Computed properties of Sr2InNbS6 (Pmm2)

Sr2InNbS6 was built from Sr2InVS6 (Pmm2; itself made from BaTiO3 by substitution) by replacing V by Nb.

Method
The DFT code relaxed the cell in PBEsol, with the DFT code's soft PAW datasets, plane waves to 420 eV, Gaussian smearing of 0.1 eV. A copy was also relaxed with the machine-learned potential PET-OMat-S.

Computing times, on virtual CPUs of a shared Intel Xeon (Granite Rapids) server
Method | k-points | One run
PBEsol | 8×4×5 | 61 s on 1 CPU
PET-OMat-S | n/a | under 1 s on 1 CPU
One run is the wall time to compute the 10-atom cell from scratch, at fixed geometry with those k-points, plus any analysis of its bands, orbitals and charges, which differs between methods.

A machine-learned potential finds that this structure, once disturbed, distorts and gains at least 40 meV per atom. The formation energy's elemental references include the S8 molecule.

Structure
The crystal is orthorhombic, Pmm2 (No. 25), with a = 4.575 Å, b = 8.393 Å, c = 6.530 Å. Its sites are S 1c (1/2, 0, 0.748), 2g (0, 0.214, 0.041), 1a (0, 0, 0.449), 1d (1/2, 1/2, 0.048), 1b (0, 1/2, 0.502); Nb 1a (0, 0, 0.829); Sr 2h (1/2, 0.247, 0.374); In 1b (0, 1/2, 0.874). Sr has 8 S at 3.01 to 3.23 Å; Nb has 5 S at 2.27 to 2.48 Å; In has 5 S at 2.43 to 2.64 Å.

Properties
Band gap (eV): PBEsol gives 0.29
Formation energy (eV/atom): PBEsol gives −1.228, PET-OMat-S gives −1.186
Volume per atom (Å³): PBEsol gives 25.07, PET-OMat-S gives 26.49

Stability
At 0 K, PET-OMat-S finds a vibration that is very soft or unstable.